Computed properties of K2SnBrI3 (Immm)

K2SnBrI3 was derived from Cs2SnBrI3 (Immm) by replacing Cs by K.

We optimised the atoms and lattice with plane-wave r2SCAN in our DFT code, keeping the symmetry. We then ran G0W0@HSE06 (VASP) on the result. For comparison we relaxed it with PBEsol (our DFT code).

Computing times, on virtual CPUs of a shared AMD EPYC server
Method | k-points | One run
r2SCAN (our DFT code) | 5×5×5 | 72 s on 1 CPU
PBEsol (our DFT code) | 5×5×5 | 37 s on 1 CPU
HSE06 (VASP) | 3×3×3 | not given
DD-r2SCANH+SOC (our DFT code) | 3×3×3 | 2.6 min on 6 CPUs
G0W0@HSE06 (VASP) | 2×2×2 | not given
evGW@r2SCAN (VASP) | 2×2×2 | not given
One run is the wall time to compute the 7-atom cell from scratch, at fixed geometry with those k-points, plus any analysis of its bands, orbitals and charges, which differs between methods. One run of DD-r2SCANH+SOC (our DFT code) leaves out the run for its permittivity.

A machine-learned potential finds that this structure, once disturbed, distorts and gains at least 42 meV per atom. The G0W0@HSE06 gap is rough, as its basis and k-mesh aren't fully converged. Spin-orbit coupling is left out of the properties listed below, though the crystal holds I. The formation energy's elemental references include the Br2 molecule and the I2 molecule.

Property | Method and value
Band gap (eV) | r2SCAN gives 1.02, G0W0@HSE06 gives 1.99, PBEsol gives 0.73
Formation energy (eV/atom) | r2SCAN gives −1.345, PBEsol gives −1.237
Volume per atom (Å³) | r2SCAN gives 45.55, PBEsol gives 43.96
Harmonic-mean electron mass (m_e) | r2SCAN gives 0.140, PBEsol gives 0.119
Harmonic-mean hole mass (m_e) | r2SCAN gives 0.13, PBEsol gives 0.10

In r2SCAN the gap is direct; the valence edge is mainly I p, Sn s and Br p; the conduction edge is mainly Sn p. evGW@r2SCAN tends to overestimate gaps. The self-consistent evGW@r2SCAN in the program VASP gives a band gap of 2.04 eV.

At 0 K, r2SCAN finds it unstable, with imaginary vibration at the zone centre (down to 45i cm⁻¹).

The crystal is orthorhombic, Immm (No. 71), with a = 5.748 Å, b = 6.114 Å, c = 18.148 Å. Its sites are Br 2b (1/2, 0, 0); Sn 2a (0, 0, 0); I 2d (0, 1/2, 0), 4i (0, 0, 0.1733); K 4i (0, 0, 0.3641).